Relaxed structures: TaSi2

In TaSi2, every Ta atom was replaced by Zr, Nb or Hf. Each began in the structure of TaSi2, and the atoms and the lattice relaxed within its symmetry.

ZrSi2 (Fddd), held on the lattice of TaSi2, relaxed in PBE:
{"group": "Fddd", "origin": 2, "cell": {"a": 4.8, "b": 8.532, "c": 8.662}, "sites": [["Si", "16f", 0.125, 0.283, 0.125], ["Zr", "8b", 0.125, 0.125, 0.625]]}
